Crystal record: Rb2Ga2Se3S (P1)

Rb2Ga2Se3S was built from RbAlS2 (C2/c) by replacing 75% of the S by Se in an ordered pattern, then replacing Al by Ga.

How was it computed?
We optimised the atoms and lattice with plane-wave r2SCAN in VASP. For comparison we relaxed it with the hybrid HSE06 (VASP) and PBEsol (GPAW).

Computing times, on virtual CPUs of a shared Intel Xeon server
Method | k-points | One run
r2SCAN (VASP) | 4×4×5 | not given
PBEsol (GPAW) | 4×4×5 | 94 s on 2 CPUs
r2SCAN-L (VASP) | 4×4×5 | not given
DD-PBE0 (VASP) | 2×2×3 | not given
HSE06 (VASP) | 2×2×3 | not given
One run is the wall time to compute the 8-atom cell from scratch, at fixed geometry with those k-points, plus any analysis of its bands, orbitals and charges, which differs between methods. One run of DD-PBE0 (VASP) leaves out the run for its permittivity. Semilocal runs correct the energies, forces and stresses of HSE06 (VASP) for a coarse k-mesh, and a single run's time leaves them out.

The formation energy's elemental references include the S8 molecule. The HSE06 k-mesh is coarse, which can put its gap about 0.05 eV off.

What does the calculation predict?
Band gap (eV): r2SCAN gives 3.03, HSE06 gives 3.51, PBEsol gives 2.39
Formation energy (eV/atom): r2SCAN gives −1.140, HSE06 gives −1.094, PBEsol gives −0.955
Volume per atom (Å³): r2SCAN gives 31.47, HSE06 gives 32.73, PBEsol gives 30.39
Bulk modulus (GPa): r2SCAN gives 16, PBEsol gives 15
Harmonic-mean electron mass (m_e): HSE06 gives 0.277, PBEsol gives 0.257
Harmonic-mean hole mass (m_e): r2SCAN gives 1.46, HSE06 gives 2.33, PBEsol gives 1.20

In r2SCAN the gap is nearly direct; the valence edge is mainly Se p.

What is known of its stability?
At 0 K, PBEsol finds no imaginary vibration at the zone centre.

Where are the atoms?
The crystal is triclinic (P1). Its primitive cell in POSCAR format:
Rb2Ga2Se3S
1.0
3.8976 -5.8662 -0.0882
3.9271 5.8849 -0.1125
-2.569 -0.015 5.5422
Ga Se S Rb
2 3 1 2
Direct
0.4955 0.5084 0.2584
0.5038 0.4964 0.7512
0.7997 0.5811 0.1186
0.2005 0.4311 0.8924
0.416 0.196 0.3845
0.5797 0.7814 0.6164
0.8579 0.1328 0.238
0.1469 0.8727 0.7405

Ga has 1 S at 2.29 and 3 Se at 2.42 to 2.43 Å.